Relaxed structures: SnWSe4

In SnWSe4, every Sn atom was replaced by Pd, Pt or Pb. Each began in the structure of SnWSe4, and the atoms and the lattice relaxed within its symmetry.

PdWSe4 (P2/m), unstable to distortion according to a learned potential, relaxed in rev-vdW-DF2 (VASP):
{"group": "P2/m", "cell": {"a": 5.589, "b": 3.507, "c": 6.506, "beta": 92.55}, "sites": [["Pd", "1f", 0, 0.5, 0.5], ["Se", "2m", 0.2551, 0, 0.3266], ["Se", "2n", 0.2665, 0.5, 0.8375], ["W", "1a", 0, 0, 0]]}

PbWSe4 (P2/m), held on the lattice of SnWSe4, relaxed in rev-vdW-DF2 (VASP):
{"group": "P2/m", "cell": {"a": 5.799, "b": 3.587, "c": 6.929, "beta": 93.11}, "sites": [["Pb", "1f", 0, 0.5, 0.5], ["Se", "2m", 0.2831, 0, 0.2849], ["Se", "2n", 0.2628, 0.5, 0.8613], ["W", "1a", 0, 0, 0]]}
